Relaxed structures: PtSSe

The amount of N in PtSSe was varied, by putting it in place of one S atom (site 4 of 4) in cells of 36 and 12 atoms. In each cell the atoms and the lattice relaxed.

N substituting for S (site 4 of 4) in PtSSe (P3m1), 8.33% N, relaxed in rev-vdW-DF2 (VASP):
{"group": "P31m", "cell": {"a": 6.343, "c": 19.562}, "sites": [["N", "1a", 0, 0, 0.9522], ["Pt", "3c", 0, 0.3197, 0.9965], ["Pt", "3c", 0, 0.3334, 0.5059], ["Pt", "3c", 0, 0.3334, 0.2335], ["Pt", "3c", 0, 0.3347, 0.7578], ["S", "1a", 0, 0, 0.172], ["S", "1a", 0, 0, 0.6971], ["S", "2b", "1/3", "2/3", 0.1721], ["S", "2b", "1/3", "2/3", 0.6962], ["S", "2b", "1/3", "2/3", 0.9375], ["S", "3c", 0, 0.6658, 0.0555], ["Se", "1a", 0, 0, 0.4364], ["Se", "2b", "1/3", "2/3", 0.4362], ["Se", "3c", 0, 0.6667, 0.5751], ["Se", "3c", 0, 0.6669, 0.302], ["Se", "3c", 0, 0.6704, 0.8265]]}

N substituting for S (site 4 of 4) in PtSSe (P3m1), 8.33% N, relaxed in r2SCAN+rVV10 (VASP):
{"group": "P31m", "cell": {"a": 6.285, "c": 20.351}, "sites": [["N", "1a", 0, 0, 0.9524], ["Pt", "3c", 0, 0.3197, 0.9948], ["Pt", "3c", 0, 0.3334, 0.2307], ["Pt", "3c", 0, 0.3334, 0.5078], ["Pt", "3c", 0, 0.3345, 0.7608], ["S", "1a", 0, 0, 0.1715], ["S", "1a", 0, 0, 0.7022], ["S", "2b", "1/3", "2/3", 0.1716], ["S", "2b", "1/3", "2/3", 0.7013], ["S", "2b", "1/3", "2/3", 0.9378], ["S", "3c", 0, 0.6659, 0.0519], ["Se", "1a", 0, 0, 0.4409], ["Se", "2b", "1/3", "2/3", 0.4409], ["Se", "3c", 0, 0.6667, 0.5742], ["Se", "3c", 0, 0.6668, 0.2966], ["Se", "3c", 0, 0.67, 0.8265]]}

N substituting for S (site 4 of 4) in PtSSe (P3m1), 25% N, relaxed in rev-vdW-DF2 (VASP):
12
Lattice="3.6233 0 0 -1.8116 3.1378 0 0 0 19.1437" pbc="T T T"
S 1.812 1.046 0.817
S 0 0 3.112
Pt 0 2.092 4.334
Se 1.812 1.046 5.7
Se 0 0 8.382
Pt 0 2.092 9.771
Se 1.812 1.046 11.145
S 0 0 13.489
Pt 0 2.092 14.69
Se 1.812 1.046 16.085
N 0 0 18.038
Pt 0 2.092 18.871

N substituting for S (site 4 of 4) in PtSSe (P3m1), 25% N, relaxed in r2SCAN+rVV10 (VASP):
12
Lattice="3.5935 0 0 -1.7967 3.1121 0 0 0 19.8709" pbc="T T T"
S 1.797 1.037 0.777
S 0 0 3.214
Pt 0 2.075 4.433
Se 1.797 1.037 5.8
Se 0 0 8.808
Pt 0 2.075 10.196
Se 1.797 1.037 11.562
S 0 0 14.101
Pt 0 2.075 15.307
Se 1.797 1.037 16.689
N 0 0 18.723
Pt 0 2.075 19.551
